Relaxed structures: Y3Sc3In2N8

One point defect at a time was put into Y3Sc3In2N8: N vacancy (next to 1 In, 2 Sc and 3 Y); In vacancy (site 2 of 2). The perfect cell has 32 atoms. Its lattice was held, and the atoms relaxed.

Y3Sc3In2N8 (P2/m), relaxed in r2SCAN:
{"group": "P2/m", "cell": {"a": 5.745, "b": 3.328, "c": 10.962, "beta": 99.04}, "sites": [["In", "1c", 0, 0, 0.5], ["In", "1d", 0.5, 0, 0], ["N", "2m", 0.1231, 0, 0.8769], ["N", "2m", 0.3743, 0, 0.6342], ["N", "2n", 0.1129, 0.5, 0.3723], ["N", "2n", 0.374, 0.5, 0.1215], ["Sc", "1b", 0, 0.5, 0], ["Sc", "2n", 0.25, 0.5, 0.7536], ["Y", "1h", 0.5, 0.5, 0.5], ["Y", "2m", 0.2467, 0, 0.2453]]}

Y3Sc3In2N8 (P2/m), relaxed in r2SCAN+rVV10:
{"group": "P2/m", "cell": {"a": 5.73, "b": 3.321, "c": 10.937, "beta": 99.05}, "sites": [["In", "1c", 0, 0, 0.5], ["In", "1d", 0.5, 0, 0], ["N", "2m", 0.1233, 0, 0.877], ["N", "2m", 0.3741, 0, 0.6343], ["N", "2n", 0.1129, 0.5, 0.3723], ["N", "2n", 0.3741, 0.5, 0.1216], ["Sc", "1b", 0, 0.5, 0], ["Sc", "2n", 0.2503, 0.5, 0.7538], ["Y", "1h", 0.5, 0.5, 0.5], ["Y", "2m", 0.2466, 0, 0.2454]]}

A neutral N vacancy (next to 1 In, 2 Sc and 3 Y) in Y3Sc3In2N8 (P2/m), 32-atom cell, relaxed in r2SCAN:
31
Lattice="-5.7445 3.3281 -0.0512 5.7445 3.3281 0.0512 1.8181 -3.3281 -10.8102" pbc="T T T"
Sc 1.795 -1.654 -10.778
In -1.048 0 -10.807
Sc 1.795 1.654 -10.778
N 3.723 -1.67 -9.512
N 0.883 0 -9.51
N 3.723 1.67 -9.512
N 6.625 0 -9.446
Sc -0.037 -1.675 -8.162
Y -2.952 0 -8.187
Y 2.795 0 -8.166
Sc -0.037 1.675 -8.162
N -0.988 0 -6.868
N 1.808 -1.653 -6.785
N 4.753 0 -6.835
N 1.808 1.653 -6.785
Y 3.87 1.607 -5.458
Y -1.875 1.721 -5.509
In 0.939 0 -5.406
In 1.12 3.328 -5.256
N -0.002 1.639 -4.015
N -2.95 3.328 -3.992
N -0.002 5.017 -4.015
Y -0.992 3.328 -2.678
Sc 1.815 1.572 -2.57
Sc -3.93 1.756 -2.621
Y 4.767 3.328 -2.578
N 0.89 0 -1.369
N -1.994 1.659 -1.369
N 0.931 3.328 -1.364
N 3.751 1.669 -1.318
In 2.841 3.328 0.015

A neutral N vacancy (next to 1 In, 2 Sc and 3 Y) in Y3Sc3In2N8 (P2/m), 32-atom cell, relaxed in PBEsol:
31
Lattice="-5.709 3.3102 -0.0591 5.709 3.3102 0.0591 1.7915 -3.3102 -10.7403" pbc="T T T"
Sc 1.769 -1.645 -10.708
In -1.057 0 -10.743
Sc 1.769 1.645 -10.708
N 3.681 -1.662 -9.444
N 0.87 0 -9.446
N 6.576 0 -9.375
N 3.681 1.662 -9.444
Sc -0.049 -1.665 -8.115
Y -2.946 0 -8.138
Y 2.766 0 -8.108
Sc -0.049 1.665 -8.115
N -0.997 0 -6.836
N 4.707 0 -6.793
N 1.789 -1.646 -6.745
N 1.789 1.646 -6.745
Y -1.867 1.712 -5.477
In 0.928 0 -5.371
Y 3.842 1.598 -5.418
In 1.119 3.31 -5.208
N -0.011 1.63 -3.984
N -2.931 3.31 -3.964
N -0.011 4.991 -3.984
Y -0.989 3.31 -2.663
Sc -3.907 1.747 -2.608
Y 4.732 3.31 -2.558
Sc 1.802 1.563 -2.549
N 0.873 0 -1.363
N -1.982 1.65 -1.37
N 0.918 3.31 -1.359
N 3.727 1.66 -1.311
In 2.823 3.31 0.02

A neutral N vacancy (next to 1 In, 2 Sc and 3 Y) in Y3Sc3In2N8 (P2/m), 32-atom cell, relaxed in r2SCAN+rVV10:
31
Lattice="-5.7298 3.3211 -0.0501 5.7298 3.3211 0.0501 1.8153 -3.3211 -10.785" pbc="T T T"
Sc 1.792 -1.651 -10.755
In -1.044 0 -10.783
Sc 1.792 1.651 -10.755
N 3.719 -1.666 -9.487
N 0.883 0 -9.487
N 3.719 1.666 -9.487
N 6.61 0 -9.426
Y -2.943 0 -8.168
Sc -0.038 -1.67 -8.145
Y 2.789 0 -8.146
Sc -0.038 1.67 -8.145
N -0.983 0 -6.852
N 1.805 -1.65 -6.768
N 4.748 0 -6.816
N 1.805 1.65 -6.768
Y -1.874 1.715 -5.493
In 0.935 0 -5.395
Y 3.856 1.606 -5.443
In 1.106 3.321 -5.252
N 0.001 1.636 -4.006
N -2.942 3.321 -3.981
N 0.001 5.006 -4.006
Y -0.988 3.321 -2.671
Sc 1.812 1.571 -2.567
Sc -3.918 1.75 -2.617
Y 4.754 3.321 -2.575
N 0.889 0 -1.363
N -1.985 1.656 -1.364
N 0.931 3.321 -1.36
N 3.745 1.665 -1.314
In 2.836 3.321 0.016

A neutral In vacancy (site 2 of 2) in Y3Sc3In2N8 (P2/m), 32-atom cell, spin-polarized, relaxed in r2SCAN:
{"group": "C2/m", "cell": {"a": 11.49, "b": 6.656, "c": 11.549, "beta": 110.39}, "sites": [["In", "2b", 0, 0.5, 0], ["In", "2c", 0, 0, 0.5], ["In", "2d", 0, 0.5, 0.5], ["N", "4i", 0.1197, 0, 0.3641], ["N", "4i", 0.1207, 0.5, 0.3665], ["N", "4i", 0.1268, 0.5, 0.8789], ["N", "4i", 0.1294, 0, 0.8738], ["N", "8j", 0.1197, 0.2513, 0.6265], ["N", "8j", 0.1287, 0.2607, 0.127], ["Sc", "4e", 0.25, 0.25, 0], ["Sc", "8j", 0.0007, 0.2459, 0.7617], ["Y", "4f", 0.25, 0.25, 0.5], ["Y", "4i", 0.2457, 0, 0.2393], ["Y", "4i", 0.2467, 0, 0.7496]]}

A neutral In vacancy (site 2 of 2) in Y3Sc3In2N8 (P2/m), 32-atom cell, spin-polarized, relaxed in PBEsol:
{"group": "C2/m", "cell": {"a": 11.419, "b": 6.62, "c": 11.488, "beta": 110.53}, "sites": [["In", "2b", 0, 0.5, 0], ["In", "2c", 0, 0, 0.5], ["In", "2d", 0, 0.5, 0.5], ["N", "4i", 0.1205, 0, 0.3631], ["N", "4i", 0.1214, 0.5, 0.3656], ["N", "4i", 0.1268, 0.5, 0.879], ["N", "4i", 0.1289, 0, 0.8742], ["N", "8j", 0.1193, 0.2519, 0.6264], ["N", "8j", 0.1294, 0.2594, 0.1277], ["Sc", "4e", 0.25, 0.25, 0], ["Sc", "8j", 0.0006, 0.2454, 0.236], ["Y", "4f", 0.25, 0.25, 0.5], ["Y", "4i", 0.2458, 0, 0.7502], ["Y", "4i", 0.2466, 0, 0.2392]]}

A neutral In vacancy (site 2 of 2) in Y3Sc3In2N8 (P2/m), 32-atom cell, spin-polarized, relaxed in r2SCAN+rVV10:
{"group": "C2/m", "cell": {"a": 11.46, "b": 6.642, "c": 11.521, "beta": 110.37}, "sites": [["In", "2b", 0, 0.5, 0], ["In", "2c", 0, 0, 0.5], ["In", "2d", 0, 0.5, 0.5], ["N", "4i", 0.1197, 0, 0.3643], ["N", "4i", 0.1205, 0.5, 0.3664], ["N", "4i", 0.1267, 0.5, 0.8787], ["N", "4i", 0.1293, 0, 0.8741], ["N", "8j", 0.1196, 0.2513, 0.6267], ["N", "8j", 0.1285, 0.2604, 0.1266], ["Sc", "4e", 0.25, 0.25, 0], ["Sc", "8j", 0.0009, 0.2462, 0.7617], ["Y", "4f", 0.25, 0.25, 0.5], ["Y", "4i", 0.2455, 0, 0.2393], ["Y", "4i", 0.2468, 0, 0.7497]]}
